Relaxed structures: WSn4C5

In WSn4C5, every W atom was replaced by Ti, Cr or Mo. Each began in the structure of WSn4C5, and the atoms and the lattice relaxed within its symmetry.

WSn4C5 (P3m1), relaxed in BEEF-vdW (VASP):
{"group": "P3m1", "cell": {"a": 3.529, "c": 14.742}, "sites": [["C", "1a", 0, 0, 0.5391], ["C", "1a", 0, 0, 0.9496], ["C", "1b", "1/3", "2/3", 0.1507], ["C", "1b", "1/3", "2/3", 0.7475], ["C", "1c", "2/3", "1/3", 0.359], ["Sn", "1a", 0, 0, 0.7999], ["Sn", "1b", "1/3", "2/3", 0.0017], ["Sn", "1b", "1/3", "2/3", 0.5967], ["Sn", "1c", "2/3", "1/3", 0.2039], ["W", "1a", 0, 0, 0.4018]]}

WSn4C5 (P3m1), relaxed in r2SCAN+rVV10 (VASP):
{"group": "P3m1", "cell": {"a": 3.491, "c": 14.579}, "sites": [["C", "1a", 0, 0, 0.5404], ["C", "1a", 0, 0, 0.9493], ["C", "1b", "1/3", "2/3", 0.1507], ["C", "1b", "1/3", "2/3", 0.7473], ["C", "1c", "2/3", "1/3", 0.358], ["Sn", "1a", 0, 0, 0.7998], ["Sn", "1b", "1/3", "2/3", 0.0016], ["Sn", "1b", "1/3", "2/3", 0.5971], ["Sn", "1c", "2/3", "1/3", 0.2038], ["W", "1a", 0, 0, 0.4021]]}

WSn4C5 (P3m1), relaxed in optB88-vdW (SIESTA):
{"group": "P3m1", "cell": {"a": 3.546, "c": 14.837}, "sites": [["C", "1a", 0, 0, 0.5366], ["C", "1a", 0, 0, 0.9499], ["C", "1b", "1/3", "2/3", 0.1512], ["C", "1b", "1/3", "2/3", 0.7473], ["C", "1c", "2/3", "1/3", 0.3605], ["Sn", "1a", 0, 0, 0.8001], ["Sn", "1b", "1/3", "2/3", 0.0022], ["Sn", "1b", "1/3", "2/3", 0.5962], ["Sn", "1c", "2/3", "1/3", 0.2048], ["W", "1a", 0, 0, 0.401]]}

TiSn4C5 (P3m1), relaxed in PBEsol (VASP):
{"group": "P3m1", "cell": {"a": 3.52, "c": 14.244}, "sites": [["C", "1a", 0, 0, 0.5407], ["C", "1a", 0, 0, 0.9498], ["C", "1b", "1/3", "2/3", 0.1544], ["C", "1b", "1/3", "2/3", 0.745], ["C", "1c", "2/3", "1/3", 0.3625], ["Sn", "1a", 0, 0, 0.7968], ["Sn", "1b", "1/3", "2/3", 0.0018], ["Sn", "1b", "1/3", "2/3", 0.5915], ["Sn", "1c", "2/3", "1/3", 0.2081], ["Ti", "1a", 0, 0, 0.3994]]}

TiSn4C5 (P3m1), relaxed in r2SCAN+rVV10 (VASP):
{"group": "P3m1", "cell": {"a": 3.532, "c": 14.305}, "sites": [["C", "1a", 0, 0, 0.541], ["C", "1a", 0, 0, 0.9498], ["C", "1b", "1/3", "2/3", 0.154], ["C", "1b", "1/3", "2/3", 0.7453], ["C", "1c", "2/3", "1/3", 0.362], ["Sn", "1a", 0, 0, 0.797], ["Sn", "1b", "1/3", "2/3", 0.0016], ["Sn", "1b", "1/3", "2/3", 0.5922], ["Sn", "1c", "2/3", "1/3", 0.2075], ["Ti", "1a", 0, 0, 0.3996]]}

CrSn4C5 (P3m1), spin-polarized, relaxed in PBEsol (VASP):
{"group": "P3m1", "cell": {"a": 3.488, "c": 14.132}, "sites": [["C", "1a", 0, 0, 0.5351], ["C", "1a", 0, 0, 0.9497], ["C", "1b", "1/3", "2/3", 0.1566], ["C", "1b", "1/3", "2/3", 0.7424], ["C", "1c", "2/3", "1/3", 0.3689], ["Cr", "1a", 0, 0, 0.3992], ["Sn", "1a", 0, 0, 0.7958], ["Sn", "1b", "1/3", "2/3", 0.0031], ["Sn", "1b", "1/3", "2/3", 0.5877], ["Sn", "1c", "2/3", "1/3", 0.2116]]}

CrSn4C5 (P3m1), spin-polarized, relaxed in r2SCAN+rVV10 (VASP):
{"group": "P3m1", "cell": {"a": 3.506, "c": 14.221}, "sites": [["C", "1a", 0, 0, 0.5375], ["C", "1a", 0, 0, 0.9496], ["C", "1b", "1/3", "2/3", 0.1557], ["C", "1b", "1/3", "2/3", 0.7431], ["C", "1c", "2/3", "1/3", 0.3663], ["Cr", "1a", 0, 0, 0.4003], ["Sn", "1a", 0, 0, 0.796], ["Sn", "1b", "1/3", "2/3", 0.0025], ["Sn", "1b", "1/3", "2/3", 0.589], ["Sn", "1c", "2/3", "1/3", 0.21]]}

MoSn4C5 (P3m1), relaxed in PBEsol (VASP):
{"group": "P3m1", "cell": {"a": 3.485, "c": 14.501}, "sites": [["C", "1a", 0, 0, 0.5398], ["C", "1a", 0, 0, 0.9496], ["C", "1b", "1/3", "2/3", 0.1511], ["C", "1b", "1/3", "2/3", 0.7472], ["C", "1c", "2/3", "1/3", 0.3583], ["Mo", "1a", 0, 0, 0.4016], ["Sn", "1a", 0, 0, 0.7997], ["Sn", "1b", "1/3", "2/3", 0.0018], ["Sn", "1b", "1/3", "2/3", 0.5965], ["Sn", "1c", "2/3", "1/3", 0.2045]]}

MoSn4C5 (P3m1), relaxed in BEEF-vdW (VASP):
{"group": "P3m1", "cell": {"a": 3.537, "c": 14.695}, "sites": [["C", "1a", 0, 0, 0.5389], ["C", "1a", 0, 0, 0.9498], ["C", "1b", "1/3", "2/3", 0.1514], ["C", "1b", "1/3", "2/3", 0.7472], ["C", "1c", "2/3", "1/3", 0.3591], ["Mo", "1a", 0, 0, 0.4016], ["Sn", "1a", 0, 0, 0.7996], ["Sn", "1b", "1/3", "2/3", 0.0018], ["Sn", "1b", "1/3", "2/3", 0.5959], ["Sn", "1c", "2/3", "1/3", 0.2046]]}

MoSn4C5 (P3m1), relaxed in r2SCAN+rVV10 (VASP):
{"group": "P3m1", "cell": {"a": 3.498, "c": 14.548}, "sites": [["C", "1a", 0, 0, 0.5402], ["C", "1a", 0, 0, 0.9495], ["C", "1b", "1/3", "2/3", 0.151], ["C", "1b", "1/3", "2/3", 0.7472], ["C", "1c", "2/3", "1/3", 0.358], ["Mo", "1a", 0, 0, 0.4019], ["Sn", "1a", 0, 0, 0.7996], ["Sn", "1b", "1/3", "2/3", 0.0016], ["Sn", "1b", "1/3", "2/3", 0.5967], ["Sn", "1c", "2/3", "1/3", 0.2042]]}

MoSn4C5 (P3m1), relaxed in optB88-vdW (SIESTA):
{"group": "P3m1", "cell": {"a": 3.554, "c": 14.786}, "sites": [["C", "1a", 0, 0, 0.537], ["C", "1a", 0, 0, 0.9501], ["C", "1b", "1/3", "2/3", 0.1519], ["C", "1b", "1/3", "2/3", 0.7469], ["C", "1c", "2/3", "1/3", 0.3602], ["Mo", "1a", 0, 0, 0.4008], ["Sn", "1a", 0, 0, 0.7997], ["Sn", "1b", "1/3", "2/3", 0.0024], ["Sn", "1b", "1/3", "2/3", 0.5953], ["Sn", "1c", "2/3", "1/3", 0.2056]]}
